Computed properties of Cs2SrSnGeTe4 (Cm)

Cs2SrSnGeTe4 was built from Cs2SrSn2Se4 (C2/m) by replacing 50% of the Sn by Ge in an ordered pattern, then replacing Se by Te.

Structure relaxed by r2SCAN in the program VASP. Also run on that structure: G0W0@r2SCAN (VASP). Relaxed separately: PBEsol (VASP).

Computing times, on virtual CPUs of a shared Intel Xeon server
Method | k-points | One run
r2SCAN (VASP) | 6×3×6 | not given
r2SCAN (GPAW) | 6×3×6 | 21 min on 8 CPUs
PBEsol (VASP) | 6×3×6 | not given
mBEEF (VASP) | 6×3×6 | not given
mBJ (VASP) | 6×3×6 | not given
ωB97X (VASP) | 4×2×4 | not given
HSE06 (VASP) | 4×2×4 | not given
G0W0@r2SCAN (VASP) | 3×2×3 | not given
evGW0@r2SCAN (VASP) | 3×2×3 | not given
One run is the wall time to compute the 9-atom cell from scratch, at fixed geometry with those k-points, plus any analysis of its bands, orbitals and charges, which differs between methods.

The G0W0@r2SCAN k-mesh misses a band edge, which was reached by a step of 0.16 eV along the r2SCAN bands. Spin-orbit coupling is left out of the properties listed below, though the crystal holds Te.

The crystal is monoclinic (Cm). Its primitive cell in extended XYZ format, in Å:
9
Lattice="0 4.434 0 -4.3671 0 8.6306 9.4906 -2.217 -0.0864" pbc="T T T"
Te 2.593 0 2.051
Te 2.49 2.217 6.572
Te 7.633 0 1.606
Te -2.609 2.217 6.858
Sr -0.005 0 0.009
Ge 1.584 0 8.146
Sn 3.702 2.217 0.33
Cs -0.149 0 4.72
Cs 5.254 2.217 3.884

Property | Method and value
Band gap (eV) | r2SCAN gives 0.96, G0W0@r2SCAN gives 1.51, PBEsol gives 0.77
Formation energy (eV/atom) | r2SCAN gives −1.003, PBEsol gives −0.845
Volume per atom (Å³) | r2SCAN gives 40.17, PBEsol gives 37.95
Harmonic-mean electron mass (m_e) | r2SCAN gives 0.346, PBEsol gives 0.306
Harmonic-mean hole mass (m_e) | r2SCAN gives 0.50, PBEsol gives 0.44

In r2SCAN the gap is indirect; the valence edge is mainly Te p. The self-consistent evGW0@r2SCAN in the program VASP gives a band gap of 1.57 eV. ωB97X typically makes a semiconductor's gap 4.2 eV too wide. The hybrid ωB97X in the program VASP disagrees on the band gap, giving 4.99 eV.

At 0 K, the machine-learned potential SevenNet-0 finds a vibration that is very soft or unstable.